Crystal record: Ca3Sn2O7 (Cmmm)

This crystal was derived from Ba3Sn2O7 (Cmmm) by replacing Ba by Ca.

Structure relaxed by r2SCAN in a DFT program. Also run on that structure: the hybrid HSE06. Relaxed separately: PBEsol and the machine-learned potential MACE-MPA-0.

Computing times, on virtual CPUs of a shared Intel Xeon server
Method | k-points | One run
r2SCAN | 7×6×6 | 1.9 min on 1 CPU
PBEsol | 7×6×6 | 72 s on 1 CPU
r2SCAN+rVV10 | 7×6×6 | 66 s on 1 CPU
HSE06 | 4×4×4 | 67 s on 2 CPUs
DD-r2SCANH | 4×4×4 | 2.6 min on 2 CPUs
MACE-MPA-0 | n/a | under 1 s on 1 CPU
One run is the wall time to compute the 12-atom cell from scratch, at fixed geometry with those k-points, plus any analysis of its bands, orbitals and charges, which differs between methods. One run of DD-r2SCANH leaves out the run for its permittivity.

A machine-learned potential finds that this structure, once disturbed, distorts and gains at least 284 meV per atom.

data_Ca3Sn2O7
_symmetry_space_group_name_H-M 'Cmmm'
_symmetry_Int_Tables_number 65
_cell_length_a 4.061
_cell_length_b 20.444
_cell_length_c 3.918
_cell_angle_alpha 90
_cell_angle_beta 90
_cell_angle_gamma 90
loop_
_atom_site_label
_atom_site_fract_x
_atom_site_fract_y
_atom_site_fract_z
O1 0 0.5 0.5
O2 0 0.4021 0
O3 0 0.0958 0.5
O4 0 0.3017 0.5
Sn1 0 0.4002 0.5
Ca1 0 0 0
Ca2 0 0.1806 0

Sn has 6 O at 1.96 to 2.04 Å.

Band gap (eV): r2SCAN gives 2.74, HSE06 gives 3.55, PBEsol gives 1.95
Formation energy (eV/atom): r2SCAN gives −2.307, PBEsol gives −2.145, MACE-MPA-0 gives −2.216
Volume per atom (Å³): r2SCAN gives 13.55, PBEsol gives 13.48, MACE-MPA-0 gives 14.14
Harmonic-mean electron mass (m_e): r2SCAN gives 0.309, PBEsol gives 0.284
Harmonic-mean hole mass (m_e): r2SCAN gives 1.10, PBEsol gives 1.07
Mean electronic permittivity: r2SCAN gives 3.82, PBEsol gives 4.29

In r2SCAN the gap is indirect; the valence edge is mainly O p. The hybrid DD-r2SCANH in a DFT program disagrees on the band gap, giving 4.82 eV.

At 0 K, r2SCAN finds it unstable, with imaginary vibration at the zone centre (down to 158i cm⁻¹).